Relaxed structures: Sc2InAl3N6

In Sc2InAl3N6, every In atom was replaced by Ga or Y. Each began in the structure of Sc2InAl3N6, and the atoms and the lattice relaxed within its symmetry.

Sc2GaAl3N6 (C2/m), relaxed in PBE (VASP):
{"group": "C2/m", "cell": {"a": 9.503, "b": 4.329, "c": 6.033, "beta": 107.74}, "sites": [["Al", "2d", 0, 0.5, 0.5], ["Al", "4i", 0.1642, 0, 0.8319], ["Ga", "2b", 0, 0.5, 0], ["N", "2a", 0, 0, 0], ["N", "2c", 0, 0, 0.5], ["N", "4i", 0.1603, 0.5, 0.8381], ["N", "4i", 0.1659, 0.5, 0.3291], ["Sc", "4i", 0.1676, 0, 0.3287]]}

Sc2YAl3N6 (C2/m), unstable to distortion according to a learned potential, relaxed in PBE (VASP):
{"group": "C2/m", "cell": {"a": 9.985, "b": 4.451, "c": 6.298, "beta": 109.23}, "sites": [["Al", "2d", 0, 0.5, 0.5], ["Al", "4i", 0.1606, 0, 0.8515], ["N", "2a", 0, 0, 0], ["N", "2c", 0, 0, 0.5], ["N", "4i", 0.1545, 0.5, 0.3609], ["N", "4i", 0.1817, 0.5, 0.8491], ["Sc", "4i", 0.1669, 0, 0.3454], ["Y", "2b", 0, 0.5, 0]]}

Sc2GaAl3N6 (C2/m), held on the lattice of Sc2InAl3N6, relaxed in PBE (VASP):
{"group": "C2/m", "cell": {"a": 9.773, "b": 4.382, "c": 6.191, "beta": 108.25}, "sites": [["Al", "2d", 0, 0.5, 0.5], ["Al", "4i", 0.157, 0, 0.8144], ["Ga", "2b", 0, 0.5, 0], ["N", "2a", 0, 0, 0], ["N", "2c", 0, 0, 0.5], ["N", "4i", 0.1512, 0.5, 0.8225], ["N", "4i", 0.1734, 0.5, 0.3233], ["Sc", "4i", 0.1702, 0, 0.3242]]}
